Relaxed structures: Ni4SiGe3

The amount of Al in Ni4SiGe3 was varied, by putting it in place of one Ge atom (site 3 of 3) in cells of 32 and 16 atoms. In each cell the atoms and the lattice relaxed.

Al substituting for Ge (site 3 of 3) in Ni4SiGe3 (Pm), 8.33% Al, relaxed in PBE:
32
Lattice="-5.3671 0 5.8112 5.3658 0 5.81 -5.3664 6.8354 0.0006" pbc="T T T"
Ni -5.464 5.992 1.076
Ni -2.65 2.563 1.771
Ge 1.025 0.856 2.418
Ge -4.338 4.259 2.371
Ge -0.998 2.563 3.443
Ge -6.353 5.993 3.395
Ni -2.647 0.838 4.036
Ni 2.75 0.811 4.022
Ni -2.647 4.288 4.036
Ni -5.358 4.278 4.747
Ni -0.005 0.852 4.76
Ni -0.005 4.274 4.76
Ge -3.693 2.563 5.327
Al 1.709 2.563 5.321
Ge -9.059 5.966 5.344
Ge -3.692 5.996 5.344
Si -1.679 0.858 6.297
Si 3.674 0.869 6.277
Si -7.059 4.257 6.278
Si -1.679 4.269 6.297
Ni -5.445 2.563 6.9
Ni -0.112 2.563 6.888
Ni -5.465 5.97 6.886
Ni -2.684 2.563 7.577
Ni -8.036 5.984 7.567
Ni -2.669 5.978 7.567
Ge 1.028 0.868 8.181
Ge -4.342 4.271 8.229
Ge -1.026 2.563 9.238
Ge -6.354 5.969 9.206
Ni -2.618 4.315 9.833
Ni 0.008 0.848 10.557

Al substituting for Ge (site 3 of 3) in Ni4SiGe3 (Pm), 16.7% Al, relaxed in PBE (doubtful):
16
Lattice="-5.3633 3.4177 0.0009 5.3633 3.4177 -0.0009 0.0009 -3.4177 -5.7979" pbc="T T T"
Si -1.696 0.848 -5.329
Si 3.667 0.86 -5.33
Ni -0.075 -0.854 -4.705
Ni -0.128 2.563 -4.734
Ni -2.696 2.563 -4.026
Ni 2.728 2.563 -4.039
Ge -4.336 0.818 -3.411
Ge 1.027 0.891 -3.412
Ge -1.051 2.563 -2.38
Ge 4.426 2.563 -2.384
Ni -2.623 0.789 -1.787
Ni 2.741 0.92 -1.787
Ni 0.004 0.877 -1.05
Ni 0.004 4.25 -1.05
Al -3.654 2.563 -0.496
Ge 1.669 2.563 -0.463
